Mg6O5S (P2/m)

The starting structure is that of MgO (Fm-3m), with 1/6 of the O replaced by S in one ordered arrangement.

Method
We optimised the atoms and lattice with plane-wave PBEsol in VASP, keeping the symmetry. We then ran the hybrid HSE06@PBE (GPAW) and r2SCAN (VASP) on the result. For comparison we relaxed it with the machine-learned potential MACE-MPA-0.

Computing times, on virtual CPUs of a shared server
Method | k-points | One run
PBEsol (VASP) | 5×9×4 | not given
r2SCAN (VASP) | 5×9×4 | not given
HSE06@PBE (GPAW) | 3×5×2 | 3.7 min on 4 CPUs
MACE-MPA-0 | n/a | under 1 s on 1 CPU
One run is the wall time to compute the 12-atom cell from scratch, at fixed geometry with those k-points, plus any analysis of its bands, orbitals and charges, which differs between methods.

The formation energy's elemental references include the S8 molecule.

Structure
The crystal is monoclinic (P2/m). Its primitive cell in POSCAR format:
Mg6O5S
1.0
0 -0.0127 5.4179
3.1038 0 0
0 7.6176 -0.0001
O Mg S
5 6 1
Direct
0.6727 0 0.1523
0.84 0.5 0.8392
0 0 0.5
0.16 0.5 0.1608
0.3273 0 0.8477
0.6882 0 0.6919
0.8537 0.5 0.3248
0 0 0
0.1463 0.5 0.6752
0.3118 0 0.3081
0.5 0.5 0
0.5 0.5 0.5

Properties
Property | Method and value
Band gap (eV) | PBEsol gives 1.92, HSE06@PBE gives 3.21, r2SCAN gives 2.74
Formation energy (eV/atom) | PBEsol gives −2.434, MACE-MPA-0 gives −2.418
Volume per atom (Å³) | PBEsol gives 10.67, MACE-MPA-0 gives 10.89
Bulk modulus (GPa) | MACE-MPA-0 gives 121
Harmonic-mean electron mass (m_e) | PBEsol gives 0.314
Highest TO phonon at Γ (cm⁻¹) | PBEsol gives 597, MACE-MPA-0 gives 559

In PBEsol the gap is direct; the valence edge is mainly S p; the conduction edge is mainly Mg s and O s.

Stability
At 0 K, PBEsol finds no imaginary vibration at the zone centre.